Relaxed structures: TiMoN2

Films of TiMoN2 with (11-20) faces were cut to different thicknesses. Each has the bulk's composition, and bare surfaces. Indices refer to the conventional cell of the ordered crystal (P63/mmc). The in-plane lattice was held at the bulk's, and all atoms relaxed.

The (11-20) surface of TiMoN2 (P63/mmc), 4.3 Å film, relaxed in PBE:
24
Lattice="4.9574 0 0 0 11.1721 0 0 0 15.8621" pbc="T T F"
Ti 2.214 2.793 6.54
Ti 2.744 8.379 6.54
N 0.917 1.365 6.589
N 0.917 4.221 6.589
N 4.04 6.951 6.589
N 4.04 9.808 6.589
Mo 2.479 0 6.686
Mo 2.479 5.586 6.686
Mo 0 0 7.931
N 3.29 1.441 7.931
Ti 0.016 2.793 7.931
N 3.29 4.145 7.931
Mo 0 5.586 7.931
N 1.667 7.027 7.931
Ti 4.941 8.379 7.931
N 1.667 9.731 7.931
Mo 2.479 0 9.176
Mo 2.479 5.586 9.176
N 0.917 1.365 9.274
Ti 2.214 2.793 9.322
N 0.917 4.221 9.274
N 4.04 6.951 9.274
Ti 2.744 8.379 9.322
N 4.04 9.808 9.274

The (11-20) surface of TiMoN2 (P63/mmc), 5.7 Å film, relaxed in PBE:
32
Lattice="4.9574 0 0 0 11.1721 0 0 0 17.2932" pbc="T T F"
N 0.939 1.354 6.611
Ti 2.256 2.793 6.569
N 0.939 4.232 6.611
N 4.019 6.94 6.611
Ti 2.701 8.379 6.569
N 4.019 9.818 6.611
Mo 2.479 0 6.835
Mo 2.479 5.586 6.835
Mo 0 0 7.848
Mo 0 5.586 7.848
N 3.336 1.494 7.865
Ti 0.006 2.793 7.872
N 3.336 4.092 7.865
N 1.622 7.08 7.865
Ti 4.952 8.379 7.872
N 1.622 9.678 7.865
Mo 2.479 0 9.445
N 0.857 1.494 9.428
Ti 2.484 2.793 9.421
N 0.857 4.092 9.428
Mo 2.479 5.586 9.445
N 4.1 7.08 9.428
Ti 2.473 8.379 9.421
N 4.1 9.678 9.428
Mo 0 0 10.458
Mo 0 5.586 10.458
N 3.417 1.354 10.682
Ti 4.735 2.793 10.724
N 3.417 4.232 10.682
N 1.54 6.94 10.682
Ti 0.223 8.379 10.724
N 1.54 9.818 10.682

The (11-20) surface of TiMoN2 (P63/mmc), 7.2 Å film, relaxed in PBE:
40
Lattice="4.9574 0 0 0 11.1721 0 0 0 18.7243" pbc="T T F"
Ti 2.229 2.793 6.532
Ti 2.729 8.379 6.532
N 0.927 1.365 6.585
N 0.927 4.221 6.585
N 4.03 6.951 6.585
N 4.03 9.807 6.585
Mo 2.479 0 6.753
Mo 2.479 5.586 6.753
Mo 0 0 7.842
Mo 0 5.586 7.842
N 3.316 1.437 7.906
Ti 0.024 2.793 7.909
N 3.316 4.149 7.906
N 1.642 7.023 7.906
Ti 4.933 8.379 7.909
N 1.642 9.735 7.906
Mo 2.479 0 9.362
N 0.824 1.451 9.362
Ti 2.444 2.793 9.362
N 0.824 4.135 9.362
Mo 2.479 5.586 9.362
N 4.133 7.037 9.362
Ti 2.514 8.379 9.362
N 4.133 9.722 9.362
N 3.316 1.437 10.819
Ti 0.024 2.793 10.815
N 3.316 4.149 10.819
N 1.642 7.023 10.819
Ti 4.933 8.379 10.815
N 1.642 9.735 10.819
Mo 0 0 10.882
Mo 0 5.586 10.882
Mo 2.479 0 11.972
Mo 2.479 5.586 11.972
N 0.927 1.365 12.139
N 0.927 4.221 12.139
N 4.03 6.951 12.139
N 4.03 9.807 12.139
Ti 2.229 2.793 12.192
Ti 2.729 8.379 12.192
